Relaxed structures: TlGaSeTe

Sheets with different numbers of (0001) layers were taken from layered TlGaSeTe, stacked as in the bulk. Indices refer to the conventional cell of the ordered crystal (P63mc). Each sheet stands free in vacuum, and its atoms and in-plane lattice relaxed.

TlGaSeTe (P63mc), relaxed in PBE+D3(BJ) (GPAW):
{"group": "P6_3mc", "cell": {"a": 4.067, "c": 16.681}, "sites": [["Ga", "2b", "1/3", "2/3", 0.1623], ["Se", "2b", "1/3", "2/3", 0.5998], ["Te", "2b", "1/3", "2/3", 0.9178], ["Tl", "2b", "1/3", "2/3", 0.3201]]}

A sheet of TlGaSeTe (P63mc), 1 layer, relaxed in PBE+D3(BJ) (GPAW):
4
Lattice="4.063 0 0 -2.0315 3.5186 0 0 0 18.3044" pbc="T T F"
Se 0 2.346 6.497
Ga 2.031 1.173 7.547
Tl 2.031 1.173 10.175
Te 0 2.346 11.802

A sheet of TlGaSeTe (P63mc), 2 layers, relaxed in PBE+D3(BJ) (GPAW):
8
Lattice="4.0658 0 0 -2.0329 3.5211 0 0 0 26.6446" pbc="T T F"
Se 0 2.347 6.485
Ga 2.033 1.174 7.532
Tl 2.033 1.174 10.162
Te 0 2.347 11.78
Se 2.033 1.174 14.852
Ga 0 2.347 15.902
Tl 0 2.347 18.531
Te 2.033 1.174 20.161
